Relaxed structures: GeSi2N4

In GeSi2N4, one Si atom in 8 (site 2 of 2) was replaced by B, Al or Ce. All runs used one cell of 28 atoms, in which the atoms and the lattice relaxed.

Al substituting for Si (site 2 of 2) in GeSi2N4 (Cc), 1 in 8, spin-polarized, relaxed in PBEsol (VASP):
28
Lattice="6.5528 0.0093 -0.0103 -0.0007 4.6799 4.6739 -0.014 -4.7083 4.7024" pbc="T T T"
Ge 1.628 1.722 1.719
N 1.759 -0.06 2.03
N 6.359 -2.038 2.275
N 4.807 0.316 2.305
N 3.418 -2.429 2.622
N 0.185 2.382 2.664
Al 3.279 -0.596 2.963
Si 5.766 1.186 3.462
Ge 6.541 -1.708 4.069
Ge 3.271 2.942 4.101
N 0.222 0.088 4.421
N 1.468 -2.652 4.624
N 4.762 2.014 4.613
N 6.328 4.412 4.647
N 3.065 -0.251 4.807
N 5.055 -2.358 4.982
N 1.774 2.321 5.011
Si 4.915 -4.089 5.297
Si 1.642 0.588 5.336
Si 0.775 3.524 5.824
Si 4.071 -1.19 5.862
Ge 4.893 1.669 6.41
N 5.137 -0.127 6.746
N 3.103 -2.075 7.001
N 1.398 0.256 7.064
Si -0.011 -0.621 7.647
Si 2.45 1.136 8.178
N 3.473 0.051 9.112

Ce substituting for Si (site 2 of 2) in GeSi2N4 (Cc), 1 in 8, relaxed in PBEsol (VASP):
28
Lattice="6.6303 0.0251 -0.0132 0.0086 4.7279 4.7694 -0.0274 -4.7615 4.8035" pbc="T T T"
N 1.583 0.023 1.962
N 5.123 0.471 2.225
N 6.343 -2.034 2.286
N 0.266 2.465 2.731
Ce 3.368 -0.558 3.096
Si 5.967 1.26 3.496
Ge 6.608 -1.682 4.098
Ge 3.293 2.931 4.222
N 0.29 0.106 4.506
N 1.518 -2.609 4.655
N 4.813 1.938 4.651
N 6.36 4.455 4.678
N 5.059 -2.307 5.011
N 3.068 -0.203 5.242
N 1.762 2.368 5.16
Si 4.998 -4.073 5.328
Si 1.621 0.646 5.579
Si 0.682 3.573 5.9
Si 4.126 -1.241 6.108
Ge 1.591 -2.946 6.486
Ge 4.961 1.584 6.473
N 5.238 -0.178 6.888
N 3.145 -2.204 7.199
N 1.347 0.284 7.282
N 3.455 2.048 7.369
Si -0.012 -0.629 7.817
Si 2.471 1.07 8.366
N 3.506 0.016 9.36
